Relaxed structures: Co3Sn2S2

One point defect at a time was put into Co3Sn2S2: S vacancy; S-on-Co antisite. The perfect cell has 28 atoms. Its lattice was held, and the atoms relaxed.

A neutral S-on-Co antisite in Co3Sn2S2 (R-3m), 28-atom cell, spin-polarized, relaxed in PBEsol:
28
Lattice="0 -6.1117 -4.3243 -5.2929 3.0559 -4.3243 5.2929 3.0559 -4.3243" pbc="T T T"
Sn 2.592 -1.454 -10.796
Co -1.243 0.771 -10.795
S 1.088 1.149 -10.796
S -0.433 -0.327 -9.151
S -2.166 -1.327 -8.116
S 2.666 -1.538 -7.957
S -0.032 2.992 -7.998
Co -1.227 -2.291 -6.454
Co -2.711 -0.077 -6.473
Co 2.634 0.005 -6.474
Sn 5.144 0.237 -6.472
Co -1.348 2.202 -6.504
Co 1.288 2.275 -6.507
Co 3.894 2.401 -6.472
Co -0.068 4.491 -6.489
Co 0.013 -4.573 -6.436
Co 1.395 -2.326 -6.44
Sn 0.035 -0.007 -6.392
S -2.666 1.495 -4.986
S 2.605 1.558 -4.989
S 0.052 -3.071 -4.945
Sn -2.545 -1.51 -4.283
Sn 2.599 -1.466 -4.31
Sn 0.063 2.926 -4.31
Sn 5.208 2.966 -4.336
S -0.024 0.04 -3.631
Sn 2.616 1.483 -2.228
Co 1.306 -0.762 -2.145
